Relaxed structures: TaNbCo4

A uniaxial stress strained TaNbCo4 along [001]. Positive strain is tensile. The atoms and the rest of the lattice relaxed, so that the only stress is the imposed one.

TaNbCo4 (F-43m), -1% uniaxial strain along [001], spin-polarized, relaxed in PBEsol (GPAW):
{"group": "I-4m2", "cell": {"a": 4.719, "c": 6.586}, "sites": [["Co", "8i", 0, 0.2496, 0.3752], ["Nb", "2a", 0, 0, 0], ["Ta", "2d", 0, 0.5, 0.75]]}

TaNbCo4 (F-43m), +1% uniaxial strain along [001], spin-polarized, relaxed in PBEsol (GPAW):
{"group": "I-4m2", "cell": {"a": 4.69, "c": 6.719}, "sites": [["Co", "8i", 0, 0.2496, 0.3752], ["Nb", "2a", 0, 0, 0], ["Ta", "2d", 0, 0.5, 0.75]]}

TaNbCo4 (F-43m), +2% uniaxial strain along [001], spin-polarized, relaxed in PBEsol (GPAW):
{"group": "I-4m2", "cell": {"a": 4.676, "c": 6.786}, "sites": [["Co", "8i", 0, 0.2497, 0.3752], ["Nb", "2a", 0, 0, 0], ["Ta", "2d", 0, 0.5, 0.75]]}

TaNbCo4 (F-43m), +2% uniaxial strain along [001], other dimensions held, spin-polarized, relaxed in PBEsol (GPAW):
{"group": "I-4m2", "cell": {"a": 4.704, "c": 6.786}, "sites": [["Co", "8i", 0, 0.2496, 0.3752], ["Nb", "2a", 0, 0, 0], ["Ta", "2d", 0, 0.5, 0.75]]}
